Relaxed structures: W2Mo2Se3Te5

In W2Mo2Se3Te5, every Mo atom was replaced by V, Nb, Sn or Ta. Each began in the structure of W2Mo2Se3Te5, and the atoms and the lattice relaxed within its symmetry.

W2V2Se3Te5 (P3m1), held on the lattice of W2Mo2Se3Te5, spin-polarized, relaxed in rev-vdW-DF2 (VASP):
{"group": "P3m1", "cell": {"a": 3.448, "c": 27.353}, "sites": [["Se", "1a", 0, 0, 0.0626], ["Se", "1c", "2/3", "1/3", 0.3103], ["Se", "1c", "2/3", "1/3", 0.8173], ["Te", "1a", 0, 0, 0.1904], ["Te", "1a", 0, 0, 0.5618], ["Te", "1a", 0, 0, 0.6979], ["Te", "1c", "2/3", "1/3", 0.4322], ["Te", "1c", "2/3", "1/3", 0.9392], ["V", "1a", 0, 0, 0.3648], ["V", "1a", 0, 0, 0.8718], ["W", "1c", "2/3", "1/3", 0.1219], ["W", "1c", "2/3", "1/3", 0.6299]]}
